Relaxed structures: Zr2TiO6

Films of Zr2TiO6 with (100) faces were cut to different thicknesses. Each has the bulk's composition, and bare surfaces. The in-plane lattice was held at the bulk's, and all atoms relaxed.

Zr2TiO6 (P42/mnm), relaxed in HSE06:
{"group": "P4_2/mnm", "cell": {"a": 4.762, "c": 9.44}, "sites": [["O", "4f", 0.2045, 0.7955, 0.5], ["O", "8j", 0.1896, 0.8104, 0.1575], ["Ti", "2a", 0, 0, 0], ["Zr", "4e", 0, 0, 0.3329]]}

Zr2TiO6 (P42/mnm), relaxed in PBEsol:
{"group": "P4_2/mnm", "cell": {"a": 4.763, "c": 9.425}, "sites": [["O", "4f", 0.2046, 0.7954, 0.5], ["O", "8j", 0.1904, 0.8096, 0.1575], ["Ti", "2a", 0, 0, 0], ["Zr", "4e", 0, 0, 0.3326]]}

Zr2TiO6 (P42/mnm), relaxed in r2SCAN:
{"group": "P4_2/mnm", "cell": {"a": 4.776, "c": 9.473}, "sites": [["O", "4f", 0.2049, 0.7951, 0.5], ["O", "8j", 0.1901, 0.8099, 0.1575], ["Ti", "2a", 0, 0, 0], ["Zr", "4e", 0, 0, 0.3327]]}

Zr2TiO6 (P42/mnm), relaxed in r2SCAN+D3(BJ)-ATM:
{"group": "P4_2/mnm", "cell": {"a": 4.766, "c": 9.462}, "sites": [["O", "4f", 0.205, 0.795, 0.5], ["O", "8j", 0.1902, 0.8098, 0.1575], ["Ti", "2a", 0, 0, 0], ["Zr", "4e", 0, 0, 0.3327]]}

The (100) surface of Zr2TiO6 (P42/mnm), 4.8 Å film, relaxed in HSE06:
18
Lattice="4.7619 0 0 0 9.4405 0 0 0 17.3311" pbc="T T F"
O 4.047 4.72 6.449
O 3.926 1.437 6.602
O 3.926 8.003 6.602
Ti 4.481 0 7.547
Zr 4.553 3.116 7.484
Zr 4.553 6.325 7.484
O 1.009 1.508 8.295
O 1.067 4.72 8.292
O 1.009 7.933 8.295
O 3.448 0 9.039
O 3.39 3.212 9.036
O 3.39 6.228 9.036
Zr 2.172 1.604 9.847
Ti 2.1 4.72 9.784
Zr 2.172 7.836 9.847
O 1.545 3.283 10.729
O 1.545 6.157 10.729
O 1.666 0 10.882

The (100) surface of Zr2TiO6 (P42/mnm), 4.8 Å film, relaxed in PBEsol:
18
Lattice="4.7633 0 0 0 9.4252 0 0 0 17.3311" pbc="T T F"
O 4.027 4.713 6.459
O 3.9 1.44 6.615
O 3.9 7.985 6.615
Zr 4.554 3.111 7.496
Zr 4.554 6.314 7.496
Ti 4.485 0 7.554
O 1.035 1.502 8.261
O 1.09 4.713 8.266
O 1.035 7.923 8.261
O 3.472 0 9.065
O 3.416 3.211 9.07
O 3.416 6.214 9.07
Zr 2.172 1.601 9.835
Ti 2.104 4.713 9.777
Zr 2.172 7.824 9.835
O 1.519 3.272 10.716
O 1.519 6.153 10.716
O 1.645 0 10.872

The (100) surface of Zr2TiO6 (P42/mnm), 4.8 Å film, relaxed in r2SCAN:
18
Lattice="4.7761 0 0 0 9.4727 0 0 0 17.3311" pbc="T T F"
O 4.037 4.736 6.452
O 3.916 1.444 6.61
O 3.916 8.029 6.61
Zr 4.568 3.126 7.484
Zr 4.568 6.346 7.484
Ti 4.498 0 7.551
O 1.031 1.511 8.275
O 1.091 4.736 8.271
O 1.031 7.962 8.275
O 3.479 0 9.06
O 3.419 3.225 9.056
O 3.419 6.247 9.056
Zr 2.18 1.61 9.847
Ti 2.11 4.736 9.78
Zr 2.18 7.863 9.847
O 1.528 3.293 10.721
O 1.528 6.18 10.721
O 1.649 0 10.879

The (100) surface of Zr2TiO6 (P42/mnm), 4.8 Å film, relaxed in r2SCAN+D3(BJ)-ATM:
18
Lattice="4.7661 0 0 0 9.4624 0 0 0 17.3311" pbc="T T F"
O 4.022 4.731 6.456
O 3.9 1.442 6.616
O 3.9 8.021 6.616
Zr 4.559 3.123 7.486
Zr 4.559 6.34 7.486
Ti 4.489 0 7.554
O 1.036 1.509 8.267
O 1.096 4.731 8.263
O 1.036 7.954 8.267
O 3.479 0 9.068
O 3.419 3.223 9.064
O 3.419 6.24 9.064
Zr 2.176 1.608 9.845
Ti 2.106 4.731 9.777
Zr 2.176 7.854 9.845
O 1.517 3.289 10.715
O 1.517 6.173 10.715
O 1.639 0 10.875

The (100) surface of Zr2TiO6 (P42/mnm), 7.1 Å film, relaxed in HSE06:
27
Lattice="4.7619 0 0 0 9.4405 0 0 0 19.7128" pbc="T T F"
O 4.307 4.72 6.408
O 4.033 1.449 6.585
O 4.033 7.992 6.585
Ti 4.585 0 7.52
Zr 4.703 3.112 7.492
Zr 4.703 6.328 7.492
O 1.074 1.512 8.289
O 1.074 7.929 8.289
O 1.121 4.72 8.428
O 3.42 0 8.965
O 3.346 3.234 8.959
O 3.346 6.207 8.959
Zr 2.381 1.597 9.856
Ti 2.381 4.72 9.856
Zr 2.381 7.843 9.856
O 1.342 0 10.748
O 1.416 3.234 10.754
O 1.416 6.207 10.754
O 3.641 4.72 11.285
O 3.688 1.512 11.424
O 3.688 7.929 11.424
Ti 0.177 0 12.193
Zr 0.058 3.112 12.221
Zr 0.058 6.328 12.221
O 0.729 1.449 13.128
O 0.729 7.992 13.128
O 0.455 4.72 13.304

The (100) surface of Zr2TiO6 (P42/mnm), 7.1 Å film, relaxed in PBEsol:
27
Lattice="4.7633 0 0 0 9.4252 0 0 0 19.7128" pbc="T T F"
O 4.305 4.713 6.402
O 4.02 1.451 6.588
O 4.02 7.975 6.588
Ti 4.591 0 7.53
Zr 4.706 3.106 7.495
Zr 4.706 6.319 7.495
O 1.096 1.504 8.269
O 1.096 7.922 8.269
O 1.132 4.713 8.415
O 3.438 0 8.985
O 3.363 3.229 8.972
O 3.363 6.197 8.972
Zr 2.382 1.598 9.856
Ti 2.382 4.713 9.856
Zr 2.382 7.828 9.856
O 1.325 0 10.728
O 1.4 3.229 10.741
O 1.4 6.197 10.741
O 3.632 4.713 11.297
O 3.667 1.504 11.443
O 3.667 7.922 11.443
Ti 0.172 0 12.183
Zr 0.057 3.106 12.218
Zr 0.057 6.319 12.218
O 0.743 1.451 13.125
O 0.743 7.975 13.125
O 0.458 4.713 13.311

The (100) surface of Zr2TiO6 (P42/mnm), 7.1 Å film, relaxed in r2SCAN:
27
Lattice="4.7761 0 0 0 9.4727 0 0 0 19.7128" pbc="T T F"
O 4.301 4.736 6.399
O 4.029 1.456 6.582
O 4.029 8.017 6.582
Ti 4.6 0 7.519
Zr 4.717 3.122 7.484
Zr 4.717 6.35 7.484
O 1.091 1.514 8.272
O 1.091 7.959 8.272
O 1.137 4.736 8.41
O 3.445 0 8.976
O 3.371 3.245 8.969
O 3.371 6.228 8.969
Zr 2.388 1.604 9.856
Ti 2.388 4.736 9.856
Zr 2.388 7.868 9.856
O 1.332 0 10.737
O 1.405 3.245 10.744
O 1.405 6.228 10.744
O 3.639 4.736 11.303
O 3.685 1.514 11.441
O 3.685 7.959 11.441
Ti 0.176 0 12.194
Zr 0.059 3.122 12.229
Zr 0.059 6.35 12.229
O 0.747 1.456 13.131
O 0.747 8.017 13.131
O 0.475 4.736 13.314

The (100) surface of Zr2TiO6 (P42/mnm), 7.1 Å film, relaxed in r2SCAN+D3(BJ)-ATM:
27
Lattice="4.7661 0 0 0 9.4624 0 0 0 19.7128" pbc="T T F"
O 4.283 4.731 6.402
O 4.015 1.455 6.586
O 4.015 8.008 6.586
Ti 4.592 0 7.522
Zr 4.708 3.119 7.486
Zr 4.708 6.343 7.486
O 1.094 1.511 8.268
O 1.094 7.952 8.268
O 1.141 4.731 8.404
O 3.443 0 8.983
O 3.371 3.242 8.976
O 3.371 6.221 8.976
Zr 2.383 1.603 9.856
Ti 2.383 4.731 9.856
Zr 2.383 7.86 9.856
O 1.323 0 10.73
O 1.396 3.242 10.737
O 1.396 6.221 10.737
O 3.625 4.731 11.309
O 3.672 1.511 11.445
O 3.672 7.952 11.445
Ti 0.174 0 12.191
Zr 0.058 3.119 12.227
Zr 0.058 6.343 12.227
O 0.751 1.455 13.127
O 0.751 8.008 13.127
O 0.483 4.731 13.31

The (100) surface of Zr2TiO6 (P42/mnm), 9.5 Å film, relaxed in HSE06:
36
Lattice="4.7619 0 0 0 9.4405 0 0 0 22.0945" pbc="T T F"
O 4.244 4.72 6.406
O 3.97 1.447 6.561
O 3.97 7.994 6.561
Ti 4.508 0 7.506
Zr 4.615 3.101 7.479
Zr 4.615 6.339 7.479
O 1.011 1.512 8.279
O 1.011 7.928 8.279
O 1.074 4.72 8.422
O 3.349 0 8.929
O 3.301 3.224 8.947
O 3.301 6.217 8.947
Zr 2.258 1.58 9.849
Ti 2.249 4.72 9.824
Zr 2.258 7.86 9.849
O 1.376 0 10.797
O 1.445 3.241 10.752
O 1.445 6.199 10.752
O 3.826 1.479 11.343
O 3.757 4.72 11.297
O 3.826 7.962 11.343
Zr 4.639 3.14 12.246
Zr 4.639 6.301 12.246
Ti 4.63 0 12.27
O 0.92 1.496 13.147
O 0.92 7.944 13.147
O 0.968 4.72 13.166
O 3.455 0 13.672
O 3.392 3.208 13.816
O 3.392 6.232 13.816
Zr 2.234 1.619 14.616
Ti 2.127 4.72 14.589
Zr 2.234 7.822 14.616
O 1.589 3.273 15.534
O 1.589 6.167 15.534
O 1.863 0 15.688

The (100) surface of Zr2TiO6 (P42/mnm), 9.5 Å film, relaxed in PBEsol:
36
Lattice="4.7633 0 0 0 9.4252 0 0 0 22.0945" pbc="T T F"
O 4.237 4.713 6.402
O 3.955 1.449 6.564
O 3.955 7.976 6.564
Ti 4.513 0 7.512
Zr 4.617 3.098 7.484
Zr 4.617 6.327 7.484
O 1.03 1.506 8.26
O 1.03 7.919 8.26
O 1.081 4.713 8.411
O 3.362 0 8.946
O 3.313 3.22 8.962
O 3.313 6.205 8.962
Zr 2.256 1.581 9.847
Ti 2.252 4.713 9.83
Zr 2.256 7.844 9.847
O 1.364 0 10.791
O 1.432 3.236 10.752
O 1.432 6.189 10.752
O 3.814 1.477 11.342
O 3.746 4.713 11.304
O 3.814 7.949 11.342
Zr 4.638 3.132 12.247
Zr 4.638 6.293 12.247
Ti 4.633 0 12.264
O 0.932 1.493 13.133
O 0.98 4.713 13.149
O 0.932 7.933 13.133
O 3.462 0 13.683
O 3.412 3.207 13.834
O 3.412 6.219 13.834
Zr 2.235 1.615 14.611
Ti 2.131 4.713 14.582
Zr 2.235 7.811 14.611
O 1.573 3.263 15.53
O 1.573 6.162 15.53
O 1.855 0 15.693

The (100) surface of Zr2TiO6 (P42/mnm), 9.5 Å film, relaxed in r2SCAN:
36
Lattice="4.7761 0 0 0 9.4727 0 0 0 22.0945" pbc="T T F"
O 4.238 4.736 6.394
O 3.968 1.454 6.552
O 3.968 8.018 6.552
Ti 4.523 0 7.5
Zr 4.629 3.113 7.469
Zr 4.629 6.36 7.469
O 1.026 1.514 8.262
O 1.026 7.959 8.262
O 1.087 4.736 8.404
O 3.37 0 8.934
O 3.323 3.234 8.952
O 3.323 6.239 8.952
Zr 2.263 1.587 9.846
Ti 2.26 4.736 9.824
Zr 2.263 7.886 9.846
O 1.441 3.253 10.748
O 1.441 6.22 10.748
O 1.371 0 10.794
O 3.829 1.483 11.346
O 3.759 4.736 11.301
O 3.829 7.99 11.346
Zr 4.651 3.149 12.249
Zr 4.651 6.323 12.249
Ti 4.648 0 12.27
O 0.935 1.503 13.143
O 0.935 7.97 13.143
O 0.982 4.736 13.161
O 3.475 0 13.69
O 3.414 3.222 13.832
O 3.414 6.251 13.832
Zr 2.241 1.624 14.626
Ti 2.135 4.736 14.595
Zr 2.241 7.849 14.626
O 1.58 3.282 15.542
O 1.58 6.191 15.542
O 1.85 0 15.701

The (100) surface of Zr2TiO6 (P42/mnm), 9.5 Å film, relaxed in r2SCAN+D3(BJ)-ATM:
36
Lattice="4.7661 0 0 0 9.4624 0 0 0 22.0945" pbc="T T F"
O 4.222 4.731 6.399
O 3.955 1.453 6.558
O 3.955 8.009 6.558
Ti 4.514 0 7.505
Zr 4.621 3.11 7.473
Zr 4.621 6.353 7.473
O 1.025 1.511 8.264
O 1.025 7.952 8.264
O 1.089 4.731 8.403
O 3.366 0 8.941
O 3.319 3.23 8.958
O 3.319 6.233 8.958
Zr 2.259 1.586 9.849
Ti 2.258 4.731 9.828
Zr 2.259 7.877 9.849
O 1.436 3.25 10.749
O 1.436 6.212 10.749
O 1.365 0 10.795
O 3.819 1.481 11.346
O 3.748 4.731 11.3
O 3.819 7.982 11.346
Zr 4.642 3.145 12.246
Zr 4.642 6.317 12.246
Ti 4.641 0 12.267
O 0.936 1.501 13.136
O 0.936 7.961 13.136
O 0.983 4.731 13.153
O 3.472 0 13.691
O 3.409 3.221 13.83
O 3.409 6.242 13.83
Zr 2.238 1.621 14.621
Ti 2.131 4.731 14.589
Zr 2.238 7.841 14.621
O 1.572 3.278 15.536
O 1.572 6.184 15.536
O 1.839 0 15.696
